Crystal record: Mo4Pd3Pt (Fmm2)

This crystal was modelled from TiPt (Pmma) by replacing 75% of the Pt by Pd in an ordered pattern, then replacing Ti by Mo.

How was it computed?
Structure relaxed by r2SCAN in the program VASP. Relaxed separately: PBEsol (VASP), the machine-learned potential MACE-MPA-0 and SOGGA (VASP).

Computing times, on virtual CPUs of a shared Intel Xeon server
Method | k-points | One run
r2SCAN (VASP) | 9×9×9 | 3 min on 8 CPUs
PBEsol (VASP) | 9×9×9 | 2 min on 4 CPUs
SOGGA (VASP) | 9×9×9 | 3 min on 2 CPUs
MACE-MPA-0 | n/a | under 1 s on 1 CPU
One run is the wall time to compute the 8-atom cell from scratch, at fixed geometry with those k-points, plus any analysis of its bands, orbitals and charges, which differs between methods.

SOGGA is a GGA for solids, which keeps the gradient expansion to second order. The density of states is a broadened average over interpolated bands, and can be 20% or more from the value at the Fermi level itself.

Where are the atoms?
The crystal is orthorhombic, Fmm2 (No. 42), with a = 5.449 Å, b = 8.930 Å, c = 9.905 Å. Its sites are Mo 8d (0.250, 0, 0.205), 8b (1/4, 1/4, 0.045); Pt 4a (0, 0, 0.456); Pd 4a (0, 0, 0.954), 8c (0, 0.249, 0.295).

What does the calculation predict?
Formation energy (eV/atom): r2SCAN gives −0.089, PBEsol gives −0.131, MACE-MPA-0 gives −0.089, SOGGA gives −0.133
Volume per atom (Å³): r2SCAN gives 15.06, PBEsol gives 14.74, MACE-MPA-0 gives 15.23, SOGGA gives 14.60
Bulk modulus (GPa): MACE-MPA-0 gives 235
Density of states at E_F (states/eV per atom): r2SCAN gives 0.75, PBEsol gives 0.82, SOGGA gives 0.82

It has no band gap in r2SCAN, and the states at the Fermi level are mainly Mo d and Pd d.

What is known of its stability?
At 0 K, MACE-MPA-0 finds no imaginary vibration in a supercell of 64 atoms.